Relaxed structures: K2TaNbO6

One point defect at a time was put into K2TaNbO6: K vacancy; Ta vacancy. The perfect cell has 40 atoms. Its lattice was held, and the atoms relaxed.

A neutral K vacancy in K2TaNbO6 (Fm-3m), 40-atom cell, spin-polarized, relaxed in PBEsol (Quantum ESPRESSO):
{"group": "P-43m", "cell": {"a": 7.973}, "sites": [["K", "1b", 0.5, 0.5, 0.5], ["K", "3c", 0, 0.5, 0.5], ["K", "3d", 0, 0, 0.5], ["Nb", "4e", 0.2419, 0.2419, 0.2419], ["O", "12i", 0.0001, 0.2521, 0.7479], ["O", "12i", 0.25, 0.25, 0.4999], ["Ta", "4e", 0.2544, 0.2544, 0.7456]]}

A neutral Ta vacancy in K2TaNbO6 (Fm-3m), 40-atom cell, spin-polarized, relaxed in PBEsol (Quantum ESPRESSO):
{"group": "Pm-3m", "cell": {"a": 7.973}, "sites": [["K", "8g", 0.2411, 0.2411, 0.2411], ["Nb", "1b", 0.5, 0.5, 0.5], ["Nb", "3d", 0, 0, 0.5], ["O", "6e", 0, 0, 0.2646], ["O", "6f", 0.2503, 0.5, 0.5], ["O", "12h", 0, 0.2522, 0.5], ["Ta", "3c", 0, 0.5, 0.5]]}
